Pb2CuS3 (Immm)

Pb2CuS3 was built from Ba2CuO3 (Immm) by replacing O by S, then replacing Ba by Pb.

Structure relaxed by r2SCAN in our DFT code. Relaxed separately: the hybrid HSE06 (our DFT code) and PBEsol (our DFT code).

Computing times, on virtual CPUs of a shared AMD EPYC server
Method | k-points | One run
r2SCAN (our DFT code) | 8×8×8 | 62 s on 1 CPU
PBEsol (our DFT code) | 8×8×8 | 36 s on 1 CPU
r2SCAN+SOC (our DFT code) | 8×8×8 | 69 s on 2 CPUs
MS-B86bl (VASP) | 8×8×8 | not given
HSE06 (our DFT code) | 7×7×7 | 53 s on 6 CPUs
HSE12 (our DFT code) | 7×7×7 | 51 s on 6 CPUs
PBEsol+DMFT (w2dynamics) | 10×10×10 | not given
One run is the wall time to compute the 6-atom cell from scratch, at fixed geometry with those k-points, plus any analysis of its bands, orbitals and charges, which differs between methods. DMFT's k-points and times are for primitive cells, which can have fewer atoms, and one run covers its bands and all the iterations of its loop.

The formation energy's elemental references include the S8 molecule. HSE06 tends to make a metal's bands too wide and its moments too large, so a GGA is often nearer to measurement. The density of states is a broadened average over interpolated bands, and can be 20% or more from the value at the Fermi level itself.

The crystal is orthorhombic (Immm). Its primitive cell in POSCAR format:
Pb2CuS3
1.0
-3.9627 0 0
0 4.6533 0
1.9813 -2.3266 -7.5046
S Cu Pb
3 1 2
Direct
0 0.5 0
0.8473 0.8473 0.6946
0.1527 0.1527 0.3054
0 0 0
0.6482 0.6482 0.2965
0.3518 0.3518 0.7035

Property | Method and value
Formation energy (eV/atom) | r2SCAN gives −0.457, HSE06 gives −0.349, PBEsol gives −0.364
Volume per atom (Å³) | r2SCAN gives 23.06, HSE06 gives 23.06, PBEsol gives 22.20
Bulk modulus (GPa) | HSE06 gives 57, PBEsol gives 61
Density of states at E_F (states/eV per atom) | r2SCAN gives 0.14, HSE06 gives 0.10, PBEsol gives 0.18
Shear modulus (GPa) | HSE06 gives 25, PBEsol gives 27
Debye temperature from elasticity (K) | HSE06 gives 224, PBEsol gives 232

It has no band gap in r2SCAN, and the states at the Fermi level are mainly S p and Cu d. It has none in HSE06 or HSE12 either. MS-B86bl in the program VASP disagrees on the formation energy, giving −0.214 eV/atom. Dynamical mean-field theory (PBEsol+DMFT in w2dynamics; U = 9.4 eV and J = 0.98 eV on Cu d; a static U of 3 eV on S p) describes the paramagnet at 600 K. Such results depend on U and J, and some true Mott insulators stay metals. The paramagnet is a Fermi liquid. It has a mass enhancement of 1.0 and no large unscreened d moment.

At 0 K, r2SCAN finds it unstable, with imaginary vibration at the zone centre (down to 34i cm⁻¹), though PBEsol finds no imaginary vibration at the zone centre.